Relaxed structures: HfZr2TiN4

One point defect at a time was put into HfZr2TiN4: Zr-on-Ti antisite; Zr vacancy (site 1 of 2). The perfect cell has 32 atoms. Its lattice was held, and the atoms relaxed.

HfZr2TiN4 (Pmm2), relaxed in r2SCAN (VASP):
{"group": "Pmm2", "cell": {"a": 3.121, "b": 5.395, "c": 5.398}, "sites": [["Hf", "1b", 0, 0.5, 0.6649], ["N", "2g", 0, 0.2481, 0.002], ["N", "2h", 0.5, 0.2468, 0.4977], ["Ti", "1a", 0, 0, 0.3345], ["Zr", "1c", 0.5, 0, 0.8332], ["Zr", "1d", 0.5, 0.5, 0.1679]]}

HfZr2TiN4 (Pmm2), relaxed in PBE (VASP):
{"group": "Pmm2", "cell": {"a": 3.131, "b": 5.407, "c": 5.414}, "sites": [["Hf", "1b", 0, 0.5, 0.6647], ["N", "2g", 0, 0.2478, 0.0025], ["N", "2h", 0.5, 0.246, 0.4974], ["Ti", "1a", 0, 0, 0.3341], ["Zr", "1c", 0.5, 0, 0.8335], ["Zr", "1d", 0.5, 0.5, 0.1679]]}

A neutral Zr-on-Ti antisite in HfZr2TiN4 (Pmm2), 32-atom cell, relaxed in r2SCAN (VASP):
{"group": "Fmm2", "cell": {"a": 10.79, "b": 12.482, "c": 10.795}, "sites": [["Hf", "8b", 0.25, 0.25, 0.3327], ["Hf", "8d", 0.249, 0, 0.8329], ["N", "8d", 0.1239, 0, 0.5014], ["N", "8d", 0.1257, 0, 0.9975], ["N", "16e", 0.1231, 0.1248, 0.7485], ["N", "16e", 0.1242, 0.2499, 0.0012], ["N", "16e", 0.1252, 0.1274, 0.2506], ["Ti", "4a", 0, 0, 0.6666], ["Ti", "8c", 0, 0.2482, 0.6674], ["Zr", "4a", 0, 0, 0.1668], ["Zr", "8c", 0, 0.1257, 0.4183], ["Zr", "8c", 0, 0.1258, 0.9149], ["Zr", "16e", 0.2489, 0.1254, 0.5839]]}

A neutral Zr-on-Ti antisite in HfZr2TiN4 (Pmm2), 32-atom cell, relaxed in PBE (VASP):
{"group": "Fmm2", "cell": {"a": 10.813, "b": 12.522, "c": 10.828}, "sites": [["Hf", "8b", 0.25, 0.25, 0.3326], ["Hf", "8d", 0.249, 0, 0.8328], ["N", "8d", 0.1237, 0, 0.5017], ["N", "8d", 0.1256, 0, 0.9977], ["N", "16e", 0.1227, 0.1248, 0.7483], ["N", "16e", 0.124, 0.2499, 0.0015], ["N", "16e", 0.1248, 0.1274, 0.2504], ["Ti", "4a", 0, 0, 0.6665], ["Ti", "8c", 0, 0.2482, 0.6672], ["Zr", "4a", 0, 0, 0.1667], ["Zr", "8c", 0, 0.1257, 0.4184], ["Zr", "8c", 0, 0.1258, 0.915], ["Zr", "16e", 0.2489, 0.1254, 0.5839]]}

A neutral Zr vacancy (site 1 of 2) in HfZr2TiN4 (Pmm2), 32-atom cell, relaxed in r2SCAN (VASP):
{"group": "Fmm2", "cell": {"a": 10.79, "b": 12.482, "c": 10.795}, "sites": [["Hf", "16e", 0.2432, 0.1215, 0.4588], ["N", "8d", 0.122, 0, 0.871], ["N", "8d", 0.1257, 0, 0.366], ["N", "16e", 0.1229, 0.2471, 0.3767], ["N", "16e", 0.1248, 0.1254, 0.1252], ["N", "16e", 0.1259, 0.1309, 0.6301], ["Ti", "8c", 0, 0.117, 0.2921], ["Ti", "8c", 0, 0.1274, 0.7876], ["Zr", "4a", 0, 0, 0.0408], ["Zr", "8b", 0.25, 0.25, 0.213], ["Zr", "8c", 0, 0.2469, 0.5441], ["Zr", "8d", 0.2413, 0, 0.7033]]}

A neutral Zr vacancy (site 1 of 2) in HfZr2TiN4 (Pmm2), 32-atom cell, relaxed in PBE (VASP):
{"group": "Fmm2", "cell": {"a": 10.813, "b": 12.522, "c": 10.828}, "sites": [["Hf", "16e", 0.243, 0.122, 0.4586], ["N", "8d", 0.1219, 0, 0.8713], ["N", "8d", 0.1251, 0, 0.3664], ["N", "16e", 0.1225, 0.2475, 0.3762], ["N", "16e", 0.1247, 0.1251, 0.1255], ["N", "16e", 0.1255, 0.1305, 0.63], ["Ti", "8c", 0, 0.1173, 0.2924], ["Ti", "8c", 0, 0.1271, 0.7873], ["Zr", "4a", 0, 0, 0.0408], ["Zr", "8b", 0.25, 0.25, 0.2127], ["Zr", "8c", 0, 0.247, 0.5441], ["Zr", "8d", 0.2414, 0, 0.704]]}
